Relaxed structures: Ba3ScBi2O9

One point defect at a time was put into Ba3ScBi2O9: Ba vacancy (site 2 of 2); Sc-on-Ba antisite (site 2 of 2); Bi vacancy. The perfect cell has 30 atoms. Its lattice was held, and the atoms relaxed.

A neutral Ba vacancy (site 2 of 2) in Ba3ScBi2O9 (P-3m1), 30-atom cell, relaxed in r2SCAN:
29
Lattice="6.0114 0 0 -3.0057 5.2061 0 0 0 14.7562" pbc="T T T"
Ba 0 0 0.134
Bi 3.006 1.735 1.343
O 1.497 0.864 2.444
O 4.515 0.864 2.444
O 3.006 3.478 2.444
Sc 0 0 3.588
Ba 3.006 1.735 4.781
O 0 1.647 5.055
O -1.579 4.382 5.055
O 1.579 4.382 5.055
Bi 0 3.471 5.997
Ba 0 0 7.331
O -1.486 2.613 7.419
O 1.486 2.613 7.419
O 0 5.187 7.419
Bi 3.006 1.735 8.659
O 1.507 0.87 9.843
O 4.505 0.87 9.843
O 3.006 3.466 9.843
Ba 0 3.471 9.864
Sc 0 0 11.107
Ba 3.006 1.735 12.309
O 0 1.756 12.282
O -1.485 4.328 12.282
O 1.485 4.328 12.282
Bi 0 3.471 13.533
O 3.006 0.103 14.612
O 1.592 2.551 14.612
O 4.419 2.551 14.612

A neutral Ba vacancy (site 2 of 2) in Ba3ScBi2O9 (P-3m1), 30-atom cell, relaxed in PBEsol:
29
Lattice="5.9847 0 0 -2.9924 5.1829 0 0 0 14.6962" pbc="T T T"
Ba 0 0 0.135
Bi 2.992 1.728 1.338
O 1.483 0.856 2.445
O 4.502 0.856 2.445
O 2.992 3.471 2.445
Sc 0 0 3.586
Ba 2.992 1.728 4.763
O 0 1.622 5.037
O -1.588 4.372 5.037
O 1.588 4.372 5.037
Bi 0 3.455 5.974
Ba 0 0 7.298
O -1.474 2.605 7.392
O 1.474 2.605 7.392
O 0 5.157 7.392
Bi 2.992 1.728 8.629
O 1.493 0.862 9.813
O 4.492 0.862 9.813
Ba 0 3.455 9.824
O 2.992 3.459 9.813
Sc 0 0 11.056
O 0 1.743 12.221
O -1.483 4.311 12.221
O 1.483 4.311 12.221
Ba 2.992 1.728 12.253
Bi 0 3.455 13.468
O 2.992 0.117 14.538
O 1.598 2.533 14.538
O 4.387 2.533 14.538

A neutral Sc-on-Ba antisite (site 2 of 2) in Ba3ScBi2O9 (P-3m1), 30-atom cell, relaxed in r2SCAN:
30
Lattice="6.0114 0 0 -3.0057 5.2061 0 0 0 14.7562" pbc="T T T"
Ba 0 0 0.019
Bi 3.006 1.735 1.226
O 1.508 0.87 2.39
O 4.504 0.87 2.39
O 3.006 3.465 2.39
Sc 0 3.471 3.347
Sc 0 0 3.478
O 0 1.858 4.54
O -1.397 4.277 4.54
O 1.397 4.277 4.54
Ba 3.006 1.735 4.775
Bi 0 3.471 6.292
O 3.006 0.083 7.467
O 1.575 2.562 7.467
O 4.437 2.562 7.467
Ba 0 0 7.669
Bi 3.006 1.735 8.757
O 1.472 0.85 9.863
O 4.539 0.85 9.863
O 3.006 3.506 9.863
Ba 0 3.471 10.025
Sc 0 0 11.177
O 0 1.737 12.251
Ba 3.006 1.735 12.34
O -1.501 4.337 12.251
O 1.501 4.337 12.251
Bi 0 3.471 13.518
O 3.006 0.064 14.648
O 1.558 2.571 14.648
O 4.453 2.571 14.648

A neutral Sc-on-Ba antisite (site 2 of 2) in Ba3ScBi2O9 (P-3m1), 30-atom cell, relaxed in PBEsol:
30
Lattice="5.9847 0 0 -2.9924 5.1829 0 0 0 14.6962" pbc="T T T"
Ba 0 0 0.026
Bi 2.992 1.728 1.227
O 1.492 0.861 2.387
O 4.493 0.861 2.387
O 2.992 3.46 2.387
Sc 0 3.455 3.327
Sc 0 0 3.475
O 0 1.853 4.519
O -1.388 4.257 4.519
O 1.388 4.257 4.519
Ba 2.992 1.728 4.757
Bi 0 3.455 6.257
O 2.992 0.079 7.427
O 1.565 2.552 7.427
O 4.42 2.552 7.427
Ba 0 0 7.671
Bi 2.992 1.728 8.725
O 1.454 0.839 9.829
O 4.531 0.839 9.829
O 2.992 3.504 9.829
Ba 0 3.455 9.99
Sc 0 0 11.135
O 0 1.73 12.193
O -1.494 4.318 12.193
O 1.494 4.318 12.193
Ba 2.992 1.728 12.294
Bi 0 3.455 13.457
O 2.992 0.07 14.577
O 1.557 2.556 14.577
O 4.428 2.556 14.577

A neutral Bi vacancy in Ba3ScBi2O9 (P-3m1), 30-atom cell, relaxed in r2SCAN:
29
Lattice="6.0114 0 0 -3.0057 5.2061 0 0 0 14.7562" pbc="T T T"
Bi 3.006 1.735 1.237
O 1.507 0.87 2.341
O 4.504 0.87 2.341
O 3.006 3.465 2.341
Ba 0 3.471 2.835
Sc 0 0 3.518
O 0 1.57 4.821
O -1.646 4.421 4.821
O 1.646 4.421 4.821
Ba 3.006 1.735 5.18
Ba 0 0 7.106
O 3.006 0.084 7.498
O 1.576 2.561 7.498
O 4.436 2.561 7.498
Bi 3.006 1.735 8.741
Ba 0 3.471 9.57
O 1.515 0.875 9.973
O 4.497 0.875 9.973
O 3.006 3.457 9.973
Sc 0 0 11.055
Ba 3.006 1.735 12.253
O 0 1.715 12.37
O -1.52 4.348 12.37
O 1.52 4.348 12.37
Bi 0 3.471 13.455
Ba 0 0 14.702
O 3.006 0.017 14.706
O 1.517 2.595 14.706
O 4.494 2.595 14.706

A neutral Bi vacancy in Ba3ScBi2O9 (P-3m1), 30-atom cell, relaxed in PBEsol:
29
Lattice="5.9847 0 0 -2.9924 5.1829 0 0 0 14.6962" pbc="T T T"
Bi 2.992 1.728 1.246
O 1.491 0.861 2.354
O 4.493 0.861 2.354
O 2.992 3.461 2.354
Ba 0 3.455 2.9
Sc 0 0 3.529
O 0 1.573 4.818
O -1.63 4.396 4.818
O 1.63 4.396 4.818
Ba 2.992 1.728 5.165
Ba 0 0 7.047
O 2.992 0.07 7.443
O 1.557 2.556 7.443
O 4.428 2.556 7.443
Bi 2.992 1.728 8.687
Ba 0 3.455 9.495
O 1.505 0.869 9.929
O 4.48 0.869 9.929
O 2.992 3.445 9.929
Sc 0 0 11.008
Ba 2.992 1.728 12.2
O 0 1.694 12.312
O -1.525 4.336 12.312
O 1.525 4.336 12.312
Bi 0 3.455 13.397
Ba 0 0 14.645
O 2.992 0.029 14.631
O 1.521 2.577 14.631
O 4.463 2.577 14.631
